Relaxed structures: Ca2AlGeP

One point defect at a time was put into Ca2AlGeP: Al vacancy; Ge vacancy. The perfect cell has 30 atoms. Its lattice was held, and the atoms relaxed.

Ca2AlGeP (P21/m), relaxed in r2SCAN+D3(BJ)-ATM:
{"group": "P2_1/m", "cell": {"a": 6.579, "b": 4.206, "c": 8.484, "beta": 94.49}, "sites": [["Al", "2e", 0.4784, 0.75, 0.3645], ["Ca", "2e", 0.1446, 0.25, 0.3529], ["Ca", "2e", 0.2402, 0.25, 0.9146], ["Ge", "2e", 0.3003, 0.75, 0.6262], ["P", "2e", 0.2315, 0.75, 0.1398]]}

A neutral Al vacancy in Ca2AlGeP (P21/m), 30-atom cell, spin-polarized, relaxed in r2SCAN:
29
Lattice="6.6194 -4.2231 0.0096 -0.6805 4.2231 8.499 -6.6194 -8.4462 -0.0096" pbc="T T T"
Ca -1.697 -3.138 0.678
Ca -1.581 -7.381 0.756
Ca 5.146 -3.219 0.795
P -5.066 -7.456 1.139
P 1.411 -3.14 1.133
P 1.444 -7.357 1.205
Ca 0.688 -1.091 2.936
Ca 0.61 -5.219 2.962
Ca 0.852 -9.52 3.064
Al -3.683 -7.503 3.064
Al 2.881 -3.174 3.051
Al -3.762 -3.059 3.11
Ge -2.163 -9.569 3.204
Ge -2.402 -5.266 3.23
Ge -2.238 -1.016 3.197
Ge 1.412 -3.172 5.243
Ge 1.603 0.98 5.226
Ge 1.489 -7.253 5.27
Al 3.005 -1.107 5.342
Al 3.003 -5.215 5.399
Ca -1.62 -7.262 5.59
Ca -1.674 -3.339 5.587
Ca -1.336 1.093 5.551
P 4.337 -1.065 7.309
P -2.143 -1.039 7.302
P -2.048 -5.301 7.516
Ca -5.069 -5.29 7.641
Ca 0.933 -5.283 7.811
Ca 1.051 -1.051 7.769

A neutral Al vacancy in Ca2AlGeP (P21/m), 30-atom cell, spin-polarized, relaxed in PBEsol (doubtful: it relaxed to a cell whose proportions differ from the given one's by over 8%):
29
Lattice="6.5844 -4.1975 -0.0027 -0.6926 4.1975 8.3981 -6.5844 -8.395 0.0027" pbc="T T T"
Ca -1.685 -3.138 0.67
Ca -1.587 -7.313 0.751
Ca 5.091 -3.205 0.776
P -5.091 -7.404 1.127
P 1.383 -3.125 1.11
P 1.402 -7.312 1.175
Ca 0.596 -5.193 2.932
Ca 0.694 -1.083 2.909
Ca 0.843 -9.458 3.027
Al -3.666 -7.446 3.022
Al 2.853 -3.162 3.019
Ge -2.151 -9.511 3.141
Al -3.746 -3.048 3.07
Ge -2.215 -1.016 3.145
Ge -2.373 -5.233 3.169
Ge 1.479 -7.227 5.233
Ge 1.386 -3.148 5.216
Ge 1.628 1.003 5.203
Al 2.983 -5.179 5.346
Al 3.005 -1.108 5.3
Ca -1.623 -7.202 5.512
Ca -1.694 -3.335 5.504
Ca -1.313 1.076 5.454
P 4.414 -1.064 7.216
P -2.078 -1.038 7.208
P -2.087 -5.263 7.437
Ca -5.122 -5.25 7.575
Ca 0.873 -5.246 7.708
Ca 0.996 -1.051 7.668

A neutral Al vacancy in Ca2AlGeP (P21/m), 30-atom cell, spin-polarized, relaxed in r2SCAN+D3(BJ)-ATM:
29
Lattice="6.5786 -4.2058 0.0096 -0.6763 4.2058 8.4574 -6.5786 -8.4117 -0.0096" pbc="T T T"
Ca -1.692 -3.125 0.68
Ca -1.582 -7.353 0.754
Ca 5.101 -3.204 0.792
P -5.037 -7.424 1.131
P 1.404 -3.128 1.125
P 1.437 -7.327 1.193
Ca 0.606 -5.198 2.948
Ca 0.686 -1.085 2.923
Al 2.864 -3.161 3.042
Ca 0.847 -9.481 3.05
Al -3.657 -7.472 3.052
Al -3.738 -3.048 3.097
Ge -2.143 -9.53 3.184
Ge -2.384 -5.245 3.212
Ge -2.221 -1.012 3.18
Ge 1.399 -3.154 5.226
Ge 1.602 0.982 5.212
Ge 1.479 -7.231 5.251
Al 2.994 -1.104 5.322
Al 2.982 -5.193 5.373
Ca -1.321 1.083 5.518
Ca -1.602 -7.232 5.557
Ca -1.664 -3.324 5.557
P 4.34 -1.062 7.276
P -2.128 -1.035 7.271
P -2.045 -5.279 7.474
Ca -5.064 -5.266 7.595
Ca 1.034 -1.048 7.724
Ca 0.929 -5.26 7.767

A neutral Ge vacancy in Ca2AlGeP (P21/m), 30-atom cell, relaxed in r2SCAN:
29
Lattice="6.6194 -4.2231 0.0096 -0.6805 4.2231 8.499 -6.6194 -8.4462 -0.0096" pbc="T T T"
Ca -1.899 -7.514 0.573
Ca 5.008 -3.151 0.74
Ca -1.784 -3.066 0.708
P -4.956 -7.36 1.175
P 1.316 -3.233 1.238
P 1.673 -7.42 1.287
Ca 0.727 -9.523 2.991
Ca 0.53 -5.399 3.002
Ca 0.83 -1.014 2.973
Ge -2.246 -9.674 3.126
Al -3.444 -7.342 3.138
Al 2.878 -3.303 3.098
Ge -2.163 -1.086 3.241
Al -3.652 -3.172 3.321
Al -3.636 -5.141 5.24
Ge 1.533 -3.152 5.327
Al 3.008 -1.074 5.348
Ge 1.63 1.125 5.259
Ge 1.427 -7.247 5.401
Al 2.988 -5.233 5.422
Ca -1.469 -7.457 5.509
Ca -1.384 -3.04 5.545
Ca -1.36 1.05 5.491
P -2.151 -5.279 7.159
P 4.471 -1.053 7.305
P -2.127 -1.022 7.367
Ca -5.638 -5.323 7.753
Ca 0.93 -5.239 7.767
Ca 0.991 -1.07 7.824

A neutral Ge vacancy in Ca2AlGeP (P21/m), 30-atom cell, relaxed in PBEsol (doubtful: it relaxed to a cell whose proportions differ from the given one's by over 8%):
29
Lattice="6.5844 -4.1975 -0.0027 -0.6926 4.1975 8.3981 -6.5844 -8.395 0.0027" pbc="T T T"
Ca -1.884 -7.474 0.568
Ca -1.775 -3.054 0.703
Ca 5.033 -3.135 0.732
P 1.619 -7.367 1.25
P -4.94 -7.304 1.165
P 1.246 -3.207 1.213
Ca 0.823 -1.001 2.947
Ca 0.709 -9.455 2.961
Ca 0.51 -5.359 2.975
Al 2.841 -3.276 3.031
Ge -2.242 -9.589 3.068
Al -3.45 -7.258 3.122
Ge -2.151 -1.069 3.175
Al -3.639 -3.16 3.261
Al -3.609 -5.142 5.179
Ge 1.59 1.102 5.232
Ge 1.424 -7.23 5.346
Al 2.971 -5.207 5.347
Ge 1.51 -3.137 5.273
Al 2.988 -1.065 5.291
Ca -1.454 -7.429 5.447
Ca -1.374 1.045 5.427
Ca -1.391 -3.026 5.473
P -2.116 -5.259 7.082
P 4.471 -1.048 7.225
P -2.108 -1.02 7.292
Ca -5.617 -5.3 7.677
Ca 0.908 -5.199 7.663
Ca 0.954 -1.054 7.725

A neutral Ge vacancy in Ca2AlGeP (P21/m), 30-atom cell, relaxed in r2SCAN+D3(BJ)-ATM:
29
Lattice="6.5786 -4.2058 0.0096 -0.6763 4.2058 8.4574 -6.5786 -8.4117 -0.0096" pbc="T T T"
Ca -1.835 -7.488 0.59
Ca -1.769 -3.055 0.713
Ca 4.999 -3.142 0.746
P -4.914 -7.323 1.169
P 1.289 -3.219 1.23
P 1.619 -7.381 1.275
Ca 0.716 -9.486 2.983
Ca 0.481 -5.37 3.002
Ca 0.829 -1.003 2.961
Ge -2.234 -9.636 3.105
Al -3.411 -7.298 3.123
Al 2.851 -3.294 3.074
Ge -2.146 -1.08 3.212
Al -3.642 -3.15 3.29
Al -3.602 -5.13 5.196
Ge 1.616 1.117 5.238
Ge 1.513 -3.141 5.3
Al 2.987 -1.073 5.321
Ge 1.422 -7.228 5.376
Al 2.965 -5.211 5.385
Ca -1.455 -7.438 5.487
Ca -1.384 -3.024 5.519
Ca -1.352 1.045 5.466
P -2.138 -5.262 7.124
P 4.439 -1.053 7.277
P -2.123 -1.016 7.335
Ca -5.571 -5.301 7.715
Ca 0.941 -5.216 7.727
Ca 0.99 -1.06 7.782
